Crystal record: ScAl2Si (I-4m2)

ScAl2Si was modelled from ZrAl2Si (I-4m2) by replacing Zr by Sc.

How was it computed?
The geometry is from r2SCAN (our DFT code, 500 eV cutoff) under symmetry constraints. Values from PBEsol (our DFT code) follow a separate relaxation.

Computing times, on virtual CPUs of a shared AMD EPYC server
Method | k-points | One run
r2SCAN (our DFT code) | 10×10×10 | 28 s on 1 CPU
PBEsol (our DFT code) | 10×10×10 | 21 s on 1 CPU
OFR2 (VASP) | 10×10×10 | not given
TPSS (VASP) | 10×10×10 | not given
HSE06 (our DFT code) | 8×8×8 | 56 s on 2 CPUs
One run is the wall time to compute the 4-atom cell from scratch, at fixed geometry with those k-points, plus any analysis of its bands, orbitals and charges, which differs between methods.

The plasma energy is the unscreened one, from the bands' slopes on the Fermi surface, which was sampled on a fine grid of its own, and not on the k-mesh. It is not the plasmon's energy, which is shifted by transitions between bands. Among metals that have been measured, Drude fits to optical data mostly come within 10% of such values for simple and noble metals. They are up to about 40% lower for transition metals and their compounds, and lower still for strongly correlated ones. The mean over directions is a root mean square. The resistivity is only the part that phonons cause in a perfect, ordered crystal, by the Boltzmann equation with harmonic phonons and no thermal expansion. In tests, half of 74 compounds measured 1.1 to 2 times r2SCAN's value, or 1.2 to 2.1 times PBEsol's, in part from their defects. A quarter measured more, carbides often several times as much, and a few about a third less than was computed. The mean over directions is the inverse of the mean conductivity, and is near a polycrystal's value.

What does the calculation predict?
Method | Formation energy (eV/atom) | Volume per atom (Å³) | Resistivity from phonons at 300 K (mean over directions), in μΩ cm | Drude plasma energy (mean over directions), in eV
r2SCAN | −0.397 | 16.37 | 13.9 | 5.12
PBEsol | −0.449 | 16.18 | 12.9 | 4.99

It has no band gap in r2SCAN. It has none in HSE06 either. RPA@r2SCAN in the program VASP has no result, as it didn't converge within the allowed steps.

What is known of its stability?
At 0 K, r2SCAN finds no imaginary vibration in a supercell of 256 atoms, though the machine-learned potential MACE-MPA-0 finds it unstable against strain.

Where are the atoms?
The crystal is tetragonal (I-4m2). Its primitive cell in JSON:
{"lattice_angstrom": [[0.0, -3.8875, 0.0], [-3.8875, 0.0, 0.0], [1.9438, -1.9438, -4.334]], "species": ["Al", "Al", "Si", "Sc"], "fractional": [[0.5, 0.5, 0.0], [0.25, 0.25, 0.5], [0.75, 0.75, 0.5], [0.0, 0.0, 0.0]]}